Orthorhombic BaVO2S from first principles

This crystal was derived from BaTiO2S (Pmm2; itself made from BaTiO3 by substitution) by replacing Ti by V.

How was it computed?
Structure relaxed by PBEsol in the program VASP. Also run on that structure: revTPSS (VASP). Relaxed separately: the machine-learned potential MACE-MPA-0.

Computing times, on virtual CPUs of a shared server
Method | k-points | One run
PBEsol (VASP) | 11×8×8 | 3.1 min on 2 CPUs
revTPSS (VASP) | 11×8×8 | 8.2 min on 4 CPUs
MACE-MPA-0 | n/a | under 1 s on 1 CPU
One run is the wall time to compute the 5-atom cell from scratch, at fixed geometry with those k-points, plus any analysis of its bands, orbitals and charges, which differs between methods.

A machine-learned potential finds that this structure, once disturbed, distorts and gains at least 9 meV per atom. The formation energy's elemental references include the S8 molecule. The density of states is a broadened average over interpolated bands, and can be 20% or more from the value at the Fermi level itself. Bulk BaVO2S was computed with parallel spins. At its relaxed geometry under PBEsol, the lower of two antiparallel starts ends within 15 meV per magnetic atom, so the true order is left open.

Where are the atoms?
The crystal is orthorhombic (Pmm2). Its primitive cell in extended XYZ format, in Å:
5
Lattice="3.7308 0 0 0 4.4767 0 0 0 5.0752" pbc="T T T"
O 1.865 0 0.623
O 0 0 2.565
S 0 2.238 0.145
V 0 0 0.827
Ba 1.865 2.238 2.742

What does the calculation predict?
Property | PBEsol | MACE-MPA-0 | revTPSS
Formation energy (eV/atom) | −2.178 | n/a | n/a
Spin moment per atom (μB) | 0.16 | n/a | 0.18
Volume per atom (Å³) | 16.95 | 18.42 | n/a
Density of states at E_F (states/eV per atom) | 0.40 | n/a | 0.30

It has no band gap in PBEsol, and the states at the Fermi level are mainly V d.

What is known of its stability?
At 0 K, MACE-MPA-0 finds it unstable, with imaginary vibration at the zone centre (down to 97i cm⁻¹).